Orthorhombic AlB6Sb7 from first principles

AlB6Sb7 was modelled from AlB6N7 (Fmm2; itself made from BN by substitution) by replacing N by Sb.

Method
The geometry is from PBE+D3(BJ) (VASP, 520 eV cutoff) under symmetry constraints.

Computing times, on virtual CPUs of a shared server
Method | k-points | One run
PBE+D3(BJ) (VASP) | 5×5×5 | 4.2 min on 1 CPU
HSE06 (VASP) | 3×3×3 | 6.5 min on 6 CPUs
One run is the wall time to compute the 14-atom cell from scratch, at fixed geometry with those k-points, plus any analysis of its bands, orbitals and charges, which differs between methods.

The cell's proportions changed by 37% as it relaxed. A machine-learned potential finds that this structure, once disturbed, distorts and gains at least 436 meV per atom.

Structure
data_AlB6Sb7
_symmetry_space_group_name_H-M 'Fmm2'
_symmetry_Int_Tables_number 42
_cell_length_a 6.994
_cell_length_b 27.084
_cell_length_c 6.541
_cell_angle_alpha 90
_cell_angle_beta 90
_cell_angle_gamma 90
loop_
_atom_site_label
_atom_site_fract_x
_atom_site_fract_y
_atom_site_fract_z
B1 0 0.2128 0.216
B2 0 0.3493 0.214
B3 0 0.0756 0.2124
Sb1 0 0.2815 0.3867
Sb2 0 0.1441 0.3869
Sb3 0 0.4162 0.3905
Sb4 0 0 0.334
Al1 0 0 0.7197

Al has 3 Sb at 2.52 to 2.53 Å; B has 3 Sb at 2.12 to 2.20 Å.

Properties
Formation energy (eV/atom): PBE+D3(BJ) gives 0.874
Volume per atom (Å³): PBE+D3(BJ) gives 22.13

It has no band gap in PBE+D3(BJ).

Stability
In PBE+D3(BJ) it is unstable against its elements.